Relaxed structures: MoN

In MoN, every N atom was replaced by C or P. Each began in the structure of MoN, and the atoms and the lattice relaxed within its symmetry.

MoN (P63mc), relaxed in PBE (Quantum ESPRESSO):
{"group": "P6_3mc", "cell": {"a": 5.747, "c": 5.654}, "sites": [["Mo", "2a", 0, 0, 0.4846], ["Mo", "6c", 0.0239, 0.5119, 0.9928], ["N", "2b", "1/3", "2/3", 0.7209], ["N", "6c", 0.1664, 0.3328, 0.2477]]}

MoC (P63/mmc), relaxed in PBE (Quantum ESPRESSO):
{"group": "P6_3/mmc", "cell": {"a": 2.912, "c": 5.71}, "sites": [["C", "2d", "1/3", "2/3", 0.75], ["Mo", "2a", 0, 0, 0]]}

MoP (P63/mmc), relaxed in PBE (Quantum ESPRESSO):
{"group": "P6_3/mmc", "cell": {"a": 3.229, "c": 6.435}, "sites": [["Mo", "2a", 0, 0, 0], ["P", "2d", "1/3", "2/3", 0.75]]}

MoC (P63/mmc), held on the lattice of MoN, relaxed in PBE (Quantum ESPRESSO):
{"group": "P6_3/mmc", "cell": {"a": 2.873, "c": 5.654}, "sites": [["C", "2d", "1/3", "2/3", 0.75], ["Mo", "2a", 0, 0, 0]]}
